Pd2P4S11O (P2)

This crystal was built from PdP2O6 (Pmna) by replacing 91.7% of the O by S in an ordered pattern.

Method
The geometry is from r2SCAN (500 eV cutoff) under symmetry constraints. Values from the hybrid HSE06 and PBEsol follow a separate relaxation.

Computing times, on virtual CPUs of a shared AMD EPYC server
Method | k-points | One run
r2SCAN | 2×4×4 | 80 s on 1 CPU
PBEsol | 2×4×4 | 45 s on 1 CPU
r2SCAN (second run) | 2×4×4 | 43 s on 1 CPU
r2SCANh | 1×3×3 | 2.3 min on 1 CPU
HSE06 | 1×3×3 | 2 min on 1 CPU
One run is the wall time to compute the 18-atom cell from scratch, at fixed geometry with those k-points, plus any analysis of its bands, orbitals and charges, which differs between methods. Semilocal runs correct the energies, forces and stresses of r2SCANh and HSE06 for a coarse k-mesh, and a single run's time leaves them out.

The formation energy's elemental references include orthorhombic P and the S8 molecule. The HSE06 k-mesh is coarse, which can put its gap about 0.05 eV off.

Structure
The crystal is monoclinic (P2). Its primitive cell in fractional coordinates:
a, b, c = 14.55, 5.21, 5.139 Å; α, β, γ = 90°, 93.29°, 90°
S 0.25 0.2298 0.25
S 0.75 0.754 0.75
S 0.25 0.6853 0.75
S 0.1017 0.1953 0.7557
S 0.8871 0.801 0.2699
S 0.3995 0.701 0.2914
S 0.6152 0.2785 0.6659
S 0.1005 0.701 0.2086
S 0.8848 0.2785 0.8341
S 0.3983 0.1953 0.7443
S 0.6129 0.801 0.2301
O 0.75 0.408 0.25
P 0.1674 0.4568 0.9849
P 0.8212 0.5356 0.0473
P 0.3326 0.4568 0.5151
P 0.6788 0.5356 0.4527
Pd 0.9949 0.9933 0.0157
Pd 0.5051 0.9933 0.4843

Pd has 4 S at 2.32 to 2.35 Å.

Stability
At 0 K, r2SCAN finds no imaginary vibration at the zone centre.

Properties
Property | r2SCAN | HSE06 | PBEsol
Band gap (eV) | 1.36 | 2.09 | 1.19
Formation energy (eV/atom) | −0.386 | −0.370 | −0.337
Volume per atom (Å³) | 21.61 | 22.24 | 20.82
Mean static permittivity | 9.0 | n/a | n/a
Bulk modulus (GPa) | n/a | n/a | 22
Harmonic-mean electron mass (m_e) | 1.100 | 0.924 | 1.119

In r2SCAN the valence edge is mainly S p; the conduction edge is mainly S p and Pd d.